PdP2F12 (P-1)

This crystal was derived from PdAs2F12 (P-1) by replacing As by P.

We optimised the atoms and lattice with plane-wave r2SCAN+rVV10 in VASP, keeping the symmetry. We then ran the hybrid HSE06 (VASP) on the result. For comparison we relaxed it with rev-vdW-DF2 (Quantum ESPRESSO).

Computing times, on virtual CPUs of a shared Intel Xeon server
Method | k-points | One run
r2SCAN+rVV10 (VASP) | 7×6×3 | not given
rev-vdW-DF2 (Quantum ESPRESSO) | 7×6×3 | 3.8 min on 8 CPUs
HSE06 (VASP) | 4×3×2 | not given
One run is the wall time to compute the 15-atom cell from scratch, at fixed geometry with those k-points, plus any analysis of its bands, orbitals and charges, which differs between methods.

An atom moved by 0.9 Å as the cell relaxed, so its bonds may not be those that it was built with. The cell's proportions changed by 29% as it relaxed. The formation energy's elemental references include orthorhombic P.

data_PdP2F12
_symmetry_space_group_name_H-M 'P-1'
_symmetry_Int_Tables_number 2
_cell_length_a 4.922
_cell_length_b 5.021
_cell_length_c 8.061
_cell_angle_alpha 94.54
_cell_angle_beta 92.83
_cell_angle_gamma 119.09
loop_
_atom_site_label
_atom_site_fract_x
_atom_site_fract_y
_atom_site_fract_z
F1 0.2755 0.8436 0.0898
F2 0.7764 0.0727 0.626
F3 0.3803 0.151 0.7127
F4 0.1099 0.5337 0.7828
F5 0.238 0.4789 0.4213
F6 0.2979 0.3995 0.1352
P1 0.2518 0.6649 0.2741
Pd1 0 0 0

P has 6 F at 1.55 to 1.78 Å; Pd has 4 F at 2.00 Å.

Property | Method and value
Band gap (eV) | r2SCAN+rVV10 gives 1.15, HSE06 gives 3.17, rev-vdW-DF2 gives 0.80
Formation energy (eV/atom) | r2SCAN+rVV10 gives −2.475, rev-vdW-DF2 gives −2.243
Volume per atom (Å³) | r2SCAN+rVV10 gives 11.51, rev-vdW-DF2 gives 12.63

In r2SCAN+rVV10 the gap is direct; the valence edge is mainly Pd d; the conduction edge is mainly Pd d and F p.